Crystal record: Yb6LuScO2 (Fm-3m)

Yb6LuScO2 was built from Y3ScO (Pm-3m) by replacing 50% of the Sc by Lu in an ordered pattern, then replacing Y by Yb.

How was it computed?
Structure relaxed by r2SCAN in our DFT code. Relaxed separately: the hybrid HSE06 (our DFT code) and PBEsol (our DFT code).

Computing times, on virtual CPUs of a shared AMD EPYC server
Method | k-points | One run
r2SCAN (our DFT code) | 7×7×7 | 2 min on 1 CPU
r2SCAN (VASP) | 7×7×7 | not given
PBEsol (our DFT code) | 7×7×7 | 63 s on 1 CPU
r2SCAN (our DFT code, second run) | 7×7×7 | 48 s on 1 CPU
rMS-RPBEl (VASP) | 7×7×7 | not given
HSE06 (our DFT code) | 7×7×7 | 2.2 min on 16 CPUs
HSEsol (our DFT code) | 7×7×7 | 2.2 min on 16 CPUs
One run is the wall time to compute the 10-atom cell from scratch, at fixed geometry with those k-points, plus any analysis of its bands, orbitals and charges, which differs between methods.

HSE06 tends to make a metal's bands too wide and its moments too large, so a GGA is often nearer to measurement. The density of states is a broadened average over interpolated bands, and can be 20% or more from the value at the Fermi level itself.

Where are the atoms?
The crystal is cubic (Fm-3m). Its primitive cell in JSON:
{"lattice_angstrom": [[4.8823, 0.0, 4.8823], [0.0, 4.8823, 4.8823], [-4.8823, 0.0, 4.8823]], "species": ["O", "O", "Lu", "Sc", "Yb", "Yb", "Yb", "Yb", "Yb", "Yb"], "fractional": [[0.25, 0.5, 0.75], [0.75, 0.5, 0.25], [0.0, 0.0, 0.0], [0.5, 0.0, 0.5], [0.0, 0.5, 0.0], [0.5, 0.5, 0.5], [0.5, 0.0, 0.0], [0.0, 0.0, 0.5], [0.0, 0.5, 0.5], [0.5, 0.5, 0.0]]}

What is known of its stability?
At 0 K, r2SCAN finds no imaginary vibration at the zone centre, though the machine-learned potential MACE-MPA-0 finds it unstable, with imaginary vibration at the zone centre (down to 28i cm⁻¹).

What does the calculation predict?
Formation energy (eV/atom): r2SCAN gives −1.125, HSE06 gives −0.860, PBEsol gives −1.069
Volume per atom (Å³): r2SCAN gives 23.28, HSE06 gives 25.91, PBEsol gives 22.24
Bulk modulus (GPa): PBEsol gives 53
Density of states at E_F (states/eV per atom): r2SCAN gives 1.03, HSE06 gives 0.64, PBEsol gives 1.16

It has no band gap in r2SCAN. It has none in HSE06 or HSEsol either. In VASP, r2SCAN gives a density of states at E_F of 0.83 states/eV per atom.